Relaxed structures: InAl3P2As2

In InAl3P2As2, one P atom in 18 (next to 1 Al and 3 In) was replaced by S, Se or Te. All runs used one cell of 72 atoms, in which the atoms and the lattice relaxed.

InAl3P2As2 (P3m1), relaxed in r2SCAN+rVV10:
{"group": "P3m1", "cell": {"a": 4.0, "c": 13.164}, "sites": [["Al", "1a", 0, 0, 0.5071], ["Al", "1c", "2/3", "1/3", 0.2569], ["Al", "1c", "2/3", "1/3", 0.7432], ["As", "1a", 0, 0, 0.1951], ["As", "1c", "2/3", "1/3", 0.4437], ["In", "1a", 0, 0, 0.9956], ["P", "1a", 0, 0, 0.6877], ["P", "1c", "2/3", "1/3", 0.9227]]}

S substituting for P (next to 1 Al and 3 In) in InAl3P2As2 (P3m1), 1 in 18, spin-polarized, relaxed in r2SCAN:
{"group": "R3m", "cell": {"a": 12.032, "c": 39.594}, "sites": [["Al", "3a", 0, 0, 0.1366], ["Al", "3a", 0, 0, 0.308], ["Al", "3a", 0, 0, 0.4695], ["Al", "3a", 0, 0, 0.6425], ["Al", "3a", 0, 0, 0.8028], ["Al", "3a", 0, 0, 0.9747], ["Al", "9b", 0.222, 0.111, 0.0532], ["Al", "9b", 0.2221, 0.111, 0.7196], ["Al", "9b", 0.2221, 0.4443, 0.053], ["Al", "18c", 0.0002, 0.3328, 0.9749], ["Al", "18c", 0.0002, 0.3339, 0.4697], ["As", "3a", 0, 0, 0.0744], ["As", "3a", 0, 0, 0.4074], ["As", "3a", 0, 0, 0.7406], ["As", "9b", 0.2217, 0.1108, 0.4903], ["As", "9b", 0.222, 0.111, 0.8236], ["As", "9b", 0.2222, 0.4444, 0.8239], ["As", "18c", 0.0001, 0.3334, 0.4075], ["In", "9b", 0.2186, 0.4373, 0.2235], ["In", "9b", 0.2209, 0.1105, 0.8901], ["In", "9b", 0.2222, 0.4443, 0.8906], ["P", "3a", 0, 0, 0.2482], ["P", "3a", 0, 0, 0.9149], ["P", "9b", 0.222, 0.111, 0.9931], ["P", "9b", 0.2221, 0.111, 0.3263], ["P", "9b", 0.2221, 0.111, 0.6593], ["P", "18c", 0.0017, 0.3342, 0.5818], ["S", "3a", 0, 0, 0.5828]]}

S substituting for P (next to 1 Al and 3 In) in InAl3P2As2 (P3m1), 1 in 18, spin-polarized, relaxed in PBEsol:
{"group": "R3m", "cell": {"a": 12.015, "c": 39.452}, "sites": [["Al", "3a", 0, 0, 0.1362], ["Al", "3a", 0, 0, 0.3081], ["Al", "3a", 0, 0, 0.47], ["Al", "3a", 0, 0, 0.6414], ["Al", "3a", 0, 0, 0.8029], ["Al", "3a", 0, 0, 0.9758], ["Al", "9b", 0.2219, 0.111, 0.3865], ["Al", "9b", 0.2221, 0.111, 0.0528], ["Al", "9b", 0.2221, 0.4443, 0.3863], ["Al", "18c", 0.0002, 0.3338, 0.8031], ["Al", "18c", 0.0002, 0.3327, 0.3083], ["As", "3a", 0, 0, 0.0738], ["As", "3a", 0, 0, 0.4077], ["As", "3a", 0, 0, 0.7407], ["As", "9b", 0.2216, 0.1108, 0.8238], ["As", "9b", 0.222, 0.111, 0.157], ["As", "9b", 0.2222, 0.4444, 0.1574], ["As", "18c", 0.0002, 0.3334, 0.7407], ["In", "9b", 0.2186, 0.4373, 0.557], ["In", "9b", 0.2208, 0.1104, 0.2235], ["In", "9b", 0.2222, 0.4444, 0.2241], ["P", "3a", 0, 0, 0.2482], ["P", "3a", 0, 0, 0.5814], ["P", "9b", 0.2219, 0.111, 0.3263], ["P", "9b", 0.222, 0.111, 0.6594], ["P", "9b", 0.2222, 0.1111, 0.9924], ["P", "18c", 0.0019, 0.3345, 0.915], ["S", "3a", 0, 0, 0.9158]]}

S substituting for P (next to 1 Al and 3 In) in InAl3P2As2 (P3m1), 1 in 18, spin-polarized, relaxed in r2SCAN+rVV10:
{"group": "R3m", "cell": {"a": 12.0, "c": 39.494}, "sites": [["Al", "3a", 0, 0, 0.0253], ["Al", "3a", 0, 0, 0.1972], ["Al", "3a", 0, 0, 0.3575], ["Al", "3a", 0, 0, 0.5305], ["Al", "3a", 0, 0, 0.692], ["Al", "3a", 0, 0, 0.8634], ["Al", "9b", 0.111, 0.5555, 0.2803], ["Al", "9b", 0.111, 0.2219, 0.9468], ["Al", "9b", 0.111, 0.2221, 0.2804], ["Al", "18c", 0.0005, 0.3335, 0.8636], ["Al", "18c", 0.0007, 0.3339, 0.6918], ["As", "3a", 0, 0, 0.2594], ["As", "3a", 0, 0, 0.5926], ["As", "3a", 0, 0, 0.9256], ["As", "9b", 0.1108, 0.2216, 0.5096], ["As", "9b", 0.111, 0.222, 0.1764], ["As", "9b", 0.1111, 0.5555, 0.5094], ["As", "18c", 0, 0.3335, 0.9258], ["In", "9b", 0.104, 0.552, 0.1099], ["In", "9b", 0.1104, 0.2208, 0.11], ["In", "9b", 0.1109, 0.5555, 0.4428], ["P", "3a", 0, 0, 0.0851], ["P", "3a", 0, 0, 0.7518], ["P", "9b", 0.111, 0.222, 0.0069], ["P", "9b", 0.111, 0.222, 0.6737], ["P", "9b", 0.111, 0.2221, 0.3408], ["P", "18c", 0.0009, 0.3351, 0.7516], ["S", "3a", 0, 0, 0.4173]]}

Se substituting for P (next to 1 Al and 3 In) in InAl3P2As2 (P3m1), 1 in 18, spin-polarized, relaxed in r2SCAN:
{"group": "R3m", "cell": {"a": 12.046, "c": 39.632}, "sites": [["Al", "3a", 0, 0, 0.1365], ["Al", "3a", 0, 0, 0.3081], ["Al", "3a", 0, 0, 0.4696], ["Al", "3a", 0, 0, 0.645], ["Al", "3a", 0, 0, 0.8029], ["Al", "3a", 0, 0, 0.9746], ["Al", "9b", 0.2218, 0.1109, 0.0531], ["Al", "9b", 0.2221, 0.4441, 0.3865], ["Al", "9b", 0.2222, 0.4444, 0.0531], ["Al", "18c", 0.0002, 0.3344, 0.4695], ["Al", "18c", 0.0004, 0.3329, 0.9749], ["As", "3a", 0, 0, 0.0743], ["As", "3a", 0, 0, 0.4075], ["As", "3a", 0, 0, 0.7406], ["As", "9b", 0.222, 0.4441, 0.1565], ["As", "9b", 0.2221, 0.111, 0.1573], ["As", "9b", 0.2222, 0.1111, 0.8235], ["As", "18c", 0.0002, 0.3335, 0.7408], ["In", "9b", 0.2154, 0.4308, 0.2226], ["In", "9b", 0.2211, 0.1105, 0.89], ["In", "9b", 0.2221, 0.4443, 0.8907], ["P", "3a", 0, 0, 0.2482], ["P", "3a", 0, 0, 0.9148], ["P", "9b", 0.2217, 0.4435, 0.3264], ["P", "9b", 0.2219, 0.111, 0.993], ["P", "9b", 0.222, 0.111, 0.3264], ["P", "18c", 0.0019, 0.3351, 0.5818], ["Se", "3a", 0, 0, 0.5822]]}

Se substituting for P (next to 1 Al and 3 In) in InAl3P2As2 (P3m1), 1 in 18, spin-polarized, relaxed in PBEsol:
{"group": "R3m", "cell": {"a": 12.03, "c": 39.48}, "sites": [["Al", "3a", 0, 0, 0.0254], ["Al", "3a", 0, 0, 0.1971], ["Al", "3a", 0, 0, 0.3548], ["Al", "3a", 0, 0, 0.5303], ["Al", "3a", 0, 0, 0.6919], ["Al", "3a", 0, 0, 0.8634], ["Al", "9b", 0.1106, 0.5553, 0.9469], ["Al", "9b", 0.1109, 0.2217, 0.947], ["Al", "9b", 0.111, 0.5555, 0.2803], ["Al", "18c", 0.0009, 0.3339, 0.6916], ["Al", "18c", 0.001, 0.3335, 0.8637], ["As", "3a", 0, 0, 0.2596], ["As", "3a", 0, 0, 0.5925], ["As", "3a", 0, 0, 0.9257], ["As", "9b", 0.1107, 0.5554, 0.1767], ["As", "9b", 0.111, 0.2221, 0.8425], ["As", "9b", 0.1111, 0.2222, 0.1764], ["As", "18c", 0.0001, 0.3331, 0.926], ["In", "9b", 0.0976, 0.5488, 0.1105], ["In", "9b", 0.1105, 0.221, 0.1099], ["In", "9b", 0.1109, 0.5555, 0.4425], ["P", "3a", 0, 0, 0.0853], ["P", "3a", 0, 0, 0.7519], ["P", "9b", 0.1099, 0.5549, 0.0072], ["P", "9b", 0.1109, 0.2218, 0.0072], ["P", "9b", 0.111, 0.222, 0.6738], ["P", "18c", 0.0002, 0.3314, 0.0849], ["Se", "3a", 0, 0, 0.4179]]}

Se substituting for P (next to 1 Al and 3 In) in InAl3P2As2 (P3m1), 1 in 18, spin-polarized, relaxed in r2SCAN+rVV10:
{"group": "R3m", "cell": {"a": 12.014, "c": 39.53}, "sites": [["Al", "3a", 0, 0, 0.1366], ["Al", "3a", 0, 0, 0.3081], ["Al", "3a", 0, 0, 0.4697], ["Al", "3a", 0, 0, 0.6449], ["Al", "3a", 0, 0, 0.8029], ["Al", "3a", 0, 0, 0.9746], ["Al", "9b", 0.2218, 0.1109, 0.0531], ["Al", "9b", 0.222, 0.4441, 0.3865], ["Al", "9b", 0.2222, 0.4444, 0.0531], ["Al", "18c", 0.0002, 0.3344, 0.4695], ["Al", "18c", 0.0004, 0.3329, 0.975], ["As", "3a", 0, 0, 0.0744], ["As", "3a", 0, 0, 0.4075], ["As", "3a", 0, 0, 0.7406], ["As", "9b", 0.2221, 0.4441, 0.1565], ["As", "9b", 0.2221, 0.111, 0.1574], ["As", "9b", 0.2221, 0.1111, 0.8235], ["As", "18c", 0.0002, 0.3335, 0.7408], ["In", "9b", 0.2154, 0.4309, 0.2226], ["In", "9b", 0.221, 0.1105, 0.89], ["In", "9b", 0.2221, 0.4442, 0.8907], ["P", "3a", 0, 0, 0.2482], ["P", "3a", 0, 0, 0.9148], ["P", "9b", 0.2217, 0.4434, 0.3263], ["P", "9b", 0.2219, 0.111, 0.993], ["P", "9b", 0.222, 0.111, 0.3263], ["P", "18c", 0.002, 0.3351, 0.5818], ["Se", "3a", 0, 0, 0.5821]]}

Te substituting for P (next to 1 Al and 3 In) in InAl3P2As2 (P3m1), 1 in 18, relaxed in r2SCAN:
{"group": "R3m", "cell": {"a": 12.066, "c": 39.702}, "sites": [["Al", "3a", 0, 0, 0.1364], ["Al", "3a", 0, 0, 0.3081], ["Al", "3a", 0, 0, 0.4699], ["Al", "3a", 0, 0, 0.6484], ["Al", "3a", 0, 0, 0.803], ["Al", "3a", 0, 0, 0.9743], ["Al", "9b", 0.2216, 0.4432, 0.3871], ["Al", "9b", 0.2217, 0.1108, 0.0528], ["Al", "9b", 0.2221, 0.1111, 0.3865], ["Al", "18c", 0.0002, 0.3352, 0.4693], ["Al", "18c", 0.0003, 0.3341, 0.6418], ["As", "3a", 0, 0, 0.0742], ["As", "3a", 0, 0, 0.4077], ["As", "3a", 0, 0, 0.7408], ["As", "9b", 0.2213, 0.4426, 0.1557], ["As", "9b", 0.2219, 0.1109, 0.1574], ["As", "9b", 0.2221, 0.4442, 0.4901], ["As", "18c", 0.0008, 0.3341, 0.7407], ["In", "9b", 0.2101, 0.4202, 0.2212], ["In", "9b", 0.2214, 0.1107, 0.89], ["In", "9b", 0.2221, 0.4442, 0.891], ["P", "3a", 0, 0, 0.2483], ["P", "3a", 0, 0, 0.9146], ["P", "9b", 0.2209, 0.4418, 0.3271], ["P", "9b", 0.2218, 0.1109, 0.9928], ["P", "9b", 0.2219, 0.1109, 0.3265], ["P", "18c", 0.0008, 0.3312, 0.9153], ["Te", "3a", 0, 0, 0.5816]]}

Te substituting for P (next to 1 Al and 3 In) in InAl3P2As2 (P3m1), 1 in 18, relaxed in PBEsol:
{"group": "R3m", "cell": {"a": 12.061, "c": 39.487}, "sites": [["Al", "3a", 0, 0, 0.136], ["Al", "3a", 0, 0, 0.3077], ["Al", "3a", 0, 0, 0.4699], ["Al", "3a", 0, 0, 0.6416], ["Al", "3a", 0, 0, 0.8034], ["Al", "3a", 0, 0, 0.9833], ["Al", "9b", 0.2213, 0.4426, 0.7203], ["Al", "9b", 0.2215, 0.1108, 0.386], ["Al", "9b", 0.2221, 0.111, 0.7198], ["Al", "18c", 0, 0.334, 0.9753], ["Al", "18c", 0.0001, 0.3352, 0.8027], ["As", "3a", 0, 0, 0.0733], ["As", "3a", 0, 0, 0.4074], ["As", "3a", 0, 0, 0.741], ["As", "9b", 0.2213, 0.4426, 0.4892], ["As", "9b", 0.2217, 0.1109, 0.4909], ["As", "9b", 0.2222, 0.4444, 0.8234], ["As", "18c", 0, 0.3324, 0.4072], ["In", "9b", 0.2106, 0.4212, 0.5548], ["In", "9b", 0.2213, 0.1107, 0.2233], ["In", "9b", 0.2221, 0.4442, 0.2244], ["P", "3a", 0, 0, 0.2476], ["P", "3a", 0, 0, 0.5815], ["P", "9b", 0.2204, 0.4408, 0.6602], ["P", "9b", 0.2218, 0.1109, 0.3258], ["P", "9b", 0.2218, 0.1109, 0.6596], ["P", "18c", 0.0006, 0.331, 0.2485], ["Te", "3a", 0, 0, 0.9156]]}

Te substituting for P (next to 1 Al and 3 In) in InAl3P2As2 (P3m1), 1 in 18, relaxed in r2SCAN+rVV10:
{"group": "R3m", "cell": {"a": 12.036, "c": 39.593}, "sites": [["Al", "3a", 0, 0, 0.1364], ["Al", "3a", 0, 0, 0.3082], ["Al", "3a", 0, 0, 0.4699], ["Al", "3a", 0, 0, 0.6484], ["Al", "3a", 0, 0, 0.803], ["Al", "3a", 0, 0, 0.9743], ["Al", "9b", 0.2216, 0.4432, 0.3871], ["Al", "9b", 0.2216, 0.1108, 0.0528], ["Al", "9b", 0.2221, 0.1111, 0.3865], ["Al", "18c", 0.0002, 0.3353, 0.4693], ["Al", "18c", 0.0003, 0.3341, 0.6418], ["As", "3a", 0, 0, 0.0742], ["As", "3a", 0, 0, 0.4078], ["As", "3a", 0, 0, 0.7408], ["As", "9b", 0.2213, 0.4426, 0.1557], ["As", "9b", 0.2218, 0.1109, 0.1575], ["As", "9b", 0.2221, 0.4442, 0.4901], ["As", "18c", 0.0008, 0.3341, 0.7407], ["In", "9b", 0.21, 0.4201, 0.2212], ["In", "9b", 0.2214, 0.1107, 0.8899], ["In", "9b", 0.2221, 0.4442, 0.8909], ["P", "3a", 0, 0, 0.2483], ["P", "3a", 0, 0, 0.9145], ["P", "9b", 0.2209, 0.4417, 0.3271], ["P", "9b", 0.2217, 0.1109, 0.9928], ["P", "9b", 0.2219, 0.1109, 0.3265], ["P", "18c", 0.0007, 0.3311, 0.9153], ["Te", "3a", 0, 0, 0.5815]]}
